Monoclinic La2Ru2Ir2As3P from first principles

La2Ru2Ir2As3P was derived from LaRuIrAs2 (I-4m2) by replacing 25% of the As by P in an ordered pattern.

How was it computed?
Our DFT code relaxed the cell in r2SCAN, with our DFT code's soft PAW datasets, plane waves to 500 eV, Gaussian smearing of 0.1 eV. A copy was also relaxed with the hybrid HSE06 (our DFT code), PBEsol (VASP) and rVV10+SOC (our DFT code).

Computing times, on virtual CPUs of a shared AMD EPYC server
Method | k-points | One run
r2SCAN (our DFT code) | 6×6×6 | 2.7 min on 1 CPU
r2SCAN (VASP) | 6×6×6 | not given
PBEsol (VASP) | 6×6×6 | not given
rVV10+SOC (our DFT code) | 6×6×6 | 2.6 min on 2 CPUs
OFR2 (VASP) | 6×6×6 | not given
r2SCAN+SOC (our DFT code) | 6×6×6 | 3.4 min on 2 CPUs
HISS (our DFT code) | 6×6×6 | 2.2 min on 8 CPUs
HSE06 (our DFT code) | 6×6×6 | 1.7 min on 8 CPUs
One run is the wall time to compute the 10-atom cell from scratch, at fixed geometry with those k-points, plus any analysis of its bands, orbitals and charges, which differs between methods.

A machine-learned potential finds that this structure, once disturbed, distorts and gains at least 6 meV per atom. The formation energy's elemental references include orthorhombic P. HSE06 tends to make a metal's bands too wide and its moments too large, so a GGA is often nearer to measurement. The density of states is a broadened average over interpolated bands, and can be 20% or more from the value at the Fermi level itself.

Where are the atoms?
Monoclinic, C2 (No. 5), with a = 5.749 Å, b = 11.563 Å, c = 5.750 Å, β = 90.1°
P 2a (0, 0.3517, 0)
As 2b (0, 0.8675, 1/2), 2b (0, 0.1376, 1/2), 2a (0, 0.6338, 0)
Ru 4c (0.249, 0.2532, 0.247)
La 2a (0, 0.9984, 0), 2b (0, 0.4965, 1/2)
Ir 4c (0.252, 0.7541, 0.247)

What is known of its stability?
At 0 K, the machine-learned potential MACE-MPA-0 finds a vibration that is very soft or unstable.

What does the calculation predict?
Method | Formation energy (eV/atom) | Volume per atom (Å³) | Density of states within 0.4 eV of E_F (states/eV per atom)
r2SCAN | −0.924 | 19.11 | 0.48
HSE06 | −1.015 | 18.74 | 0.35
PBEsol | −0.833 | 18.49 | 0.55
rVV10+SOC | −0.712 | 19.76 | 0.59

It has no band gap in r2SCAN. It has none in HISS or HSE06 either.